Computed properties of FeSnF4 (Cmmm)

FeSnF4 was built from FeCoF4 (Cmmm; itself made from CoF2 by substitution) by replacing Co by Sn.

The geometry is from PBE (Quantum ESPRESSO, 60 Ry cutoff) under symmetry constraints. Single-point runs followed with the hybrid HSEsol (VASP) and r2SCAN (VASP). Values from the machine-learned potential SevenNet-0 follow a separate relaxation.

Computing times, on virtual CPUs of a shared server
Method | k-points | One run
PBE (Quantum ESPRESSO) | 8×8×11 | 1.8 min on 16 CPUs
r2SCAN (VASP) | 8×8×11 | not given
HSEsol (VASP) | 4×4×6 | not given
SevenNet-0 | n/a | under 1 s on 1 CPU
One run is the wall time to compute the 6-atom cell from scratch, at fixed geometry with those k-points, plus any analysis of its bands, orbitals and charges, which differs between methods.

A machine-learned potential finds that this structure, once disturbed, distorts and gains at least 13 meV per atom. The spins were started parallel, and another order may lie lower.

The crystal is orthorhombic (Cmmm). Its primitive cell in POSCAR format:
FeSnF4
1.0
3.6935 -3.6525 0
3.6935 3.6525 0
0 0 3.5378
F Fe Sn
4 1 1
Direct
0.6755 0.3245 0
0.3245 0.6755 0
0.2298 0.2298 0.5
0.7702 0.7702 0.5
0.5 0.5 0.5
0 0 0

Fe has 6 F at 2.00 to 2.18 Å; Sn has 6 F at 2.37 to 2.45 Å.

At 0 K, SevenNet-0 finds almost no stiffness against one strain.

Band gap (eV): PBE gives 0.35, HSEsol gives 2.65, r2SCAN gives 0.87
Formation energy (eV/atom): PBE gives −2.031
Spin moment per atom (μB): PBE gives 0.67, HSEsol gives 0.67, r2SCAN gives 0.67
Volume per atom (Å³): PBE gives 15.91, SevenNet-0 gives 15.65

In PBE the valence edge is mainly Fe d; the conduction edge is mainly Fe d and Sn p.